Relaxed structures: MgZrZn2

In MgZrZn2, every Mg atom was replaced by Al, Ag or Cd. Each began in the structure of MgZrZn2, and the atoms and the lattice relaxed within its symmetry.

MgZrZn2 (P4/mmm), relaxed in SOGGA (VASP):
{"group": "P4/mmm", "cell": {"a": 3.097, "c": 7.179}, "sites": [["Mg", "1a", 0, 0, 0], ["Zn", "2h", 0.5, 0.5, 0.2404], ["Zr", "1b", 0, 0, 0.5]]}

MgZrZn2 (P4/mmm), relaxed in HSE06 (our DFT code):
{"group": "P4/mmm", "cell": {"a": 3.156, "c": 7.279}, "sites": [["Mg", "1a", 0, 0, 0], ["Zn", "2h", 0.5, 0.5, 0.2429], ["Zr", "1b", 0, 0, 0.5]]}

AlZrZn2 (P4/mmm), unstable to distortion according to a learned potential, relaxed in r2SCAN (our DFT code):
{"group": "P4/mmm", "cell": {"a": 3.111, "c": 6.836}, "sites": [["Al", "1a", 0, 0, 0], ["Zn", "2h", 0.5, 0.5, 0.2188], ["Zr", "1b", 0, 0, 0.5]]}

AlZrZn2 (P4/mmm), unstable to distortion according to a learned potential, relaxed in PBEsol (our DFT code):
{"group": "P4/mmm", "cell": {"a": 3.099, "c": 6.779}, "sites": [["Al", "1a", 0, 0, 0], ["Zn", "2h", 0.5, 0.5, 0.2209], ["Zr", "1b", 0, 0, 0.5]]}

AlZrZn2 (P4/mmm), unstable to distortion according to a learned potential, relaxed in SOGGA (VASP):
{"group": "P4/mmm", "cell": {"a": 3.091, "c": 6.764}, "sites": [["Al", "1a", 0, 0, 0], ["Zn", "2h", 0.5, 0.5, 0.2208], ["Zr", "1b", 0, 0, 0.5]]}

AlZrZn2 (P4/mmm), unstable to distortion according to a learned potential, relaxed in r2SCAN+SOC (our DFT code):
{"group": "P4/mmm", "cell": {"a": 3.111, "c": 6.834}, "sites": [["Al", "1a", 0, 0, 0], ["Zn", "2h", 0.5, 0.5, 0.2188], ["Zr", "1b", 0, 0, 0.5]]}

AlZrZn2 (P4/mmm), unstable to distortion according to a learned potential, relaxed in HSE06 (our DFT code):
{"group": "P4/mmm", "cell": {"a": 3.111, "c": 7.022}, "sites": [["Al", "1a", 0, 0, 0], ["Zn", "2h", 0.5, 0.5, 0.2246], ["Zr", "1b", 0, 0, 0.5]]}

AgZrZn2 (P4/mmm), relaxed in SOGGA (VASP):
{"group": "P4/mmm", "cell": {"a": 3.095, "c": 6.807}, "sites": [["Ag", "1a", 0, 0, 0], ["Zn", "2h", 0.5, 0.5, 0.2277], ["Zr", "1b", 0, 0, 0.5]]}

AgZrZn2 (P4/mmm), relaxed in r2SCAN+SOC (our DFT code):
{"group": "P4/mmm", "cell": {"a": 3.126, "c": 6.911}, "sites": [["Ag", "1a", 0, 0, 0], ["Zn", "2h", 0.5, 0.5, 0.2283], ["Zr", "1b", 0, 0, 0.5]]}

AgZrZn2 (P4/mmm), relaxed in HSE06 (our DFT code):
{"group": "P4/mmm", "cell": {"a": 3.087, "c": 7.265}, "sites": [["Ag", "1a", 0, 0, 0], ["Zn", "2h", 0.5, 0.5, 0.2333], ["Zr", "1b", 0, 0, 0.5]]}

CdZrZn2 (P4/mmm), relaxed in PBEsol (our DFT code):
{"group": "P4/mmm", "cell": {"a": 3.055, "c": 7.47}, "sites": [["Cd", "1a", 0, 0, 0], ["Zn", "2h", 0.5, 0.5, 0.2448], ["Zr", "1b", 0, 0, 0.5]]}

CdZrZn2 (P4/mmm), relaxed in SOGGA (VASP):
{"group": "P4/mmm", "cell": {"a": 3.046, "c": 7.441}, "sites": [["Cd", "1a", 0, 0, 0], ["Zn", "2h", 0.5, 0.5, 0.244], ["Zr", "1b", 0, 0, 0.5]]}

CdZrZn2 (P4/mmm), relaxed in r2SCAN+SOC (our DFT code):
{"group": "P4/mmm", "cell": {"a": 3.088, "c": 7.502}, "sites": [["Cd", "1a", 0, 0, 0], ["Zn", "2h", 0.5, 0.5, 0.2443], ["Zr", "1b", 0, 0, 0.5]]}

CdZrZn2 (P4/mmm), relaxed in HSE06 (our DFT code):
{"group": "P4/mmm", "cell": {"a": 3.094, "c": 7.664}, "sites": [["Cd", "1a", 0, 0, 0], ["Zn", "2h", 0.5, 0.5, 0.2472], ["Zr", "1b", 0, 0, 0.5]]}

CdZrZn2 (P4/mmm), held on the lattice of MgZrZn2, relaxed in r2SCAN (our DFT code):
{"group": "P4/mmm", "cell": {"a": 3.135, "c": 7.199}, "sites": [["Cd", "1a", 0, 0, 0], ["Zn", "2h", 0.5, 0.5, 0.2422], ["Zr", "1b", 0, 0, 0.5]]}

CdZrZn2 (P4/mmm), held on the lattice of MgZrZn2, relaxed in PBEsol (our DFT code):
{"group": "P4/mmm", "cell": {"a": 3.107, "c": 7.182}, "sites": [["Cd", "1a", 0, 0, 0], ["Zn", "2h", 0.5, 0.5, 0.2428], ["Zr", "1b", 0, 0, 0.5]]}

CdZrZn2 (P4/mmm), held on the lattice of MgZrZn2, relaxed in SOGGA (VASP):
{"group": "P4/mmm", "cell": {"a": 3.097, "c": 7.178}, "sites": [["Cd", "1a", 0, 0, 0], ["Zn", "2h", 0.5, 0.5, 0.2423], ["Zr", "1b", 0, 0, 0.5]]}

CdZrZn2 (P4/mmm), held on the lattice of MgZrZn2, relaxed in r2SCAN+SOC (our DFT code):
{"group": "P4/mmm", "cell": {"a": 3.134, "c": 7.201}, "sites": [["Cd", "1a", 0, 0, 0], ["Zn", "2h", 0.5, 0.5, 0.2421], ["Zr", "1b", 0, 0, 0.5]]}

CdZrZn2 (P4/mmm), held on the lattice of MgZrZn2, relaxed in HSE06 (our DFT code):
{"group": "P4/mmm", "cell": {"a": 3.161, "c": 7.258}, "sites": [["Cd", "1a", 0, 0, 0], ["Zn", "2h", 0.5, 0.5, 0.2455], ["Zr", "1b", 0, 0, 0.5]]}
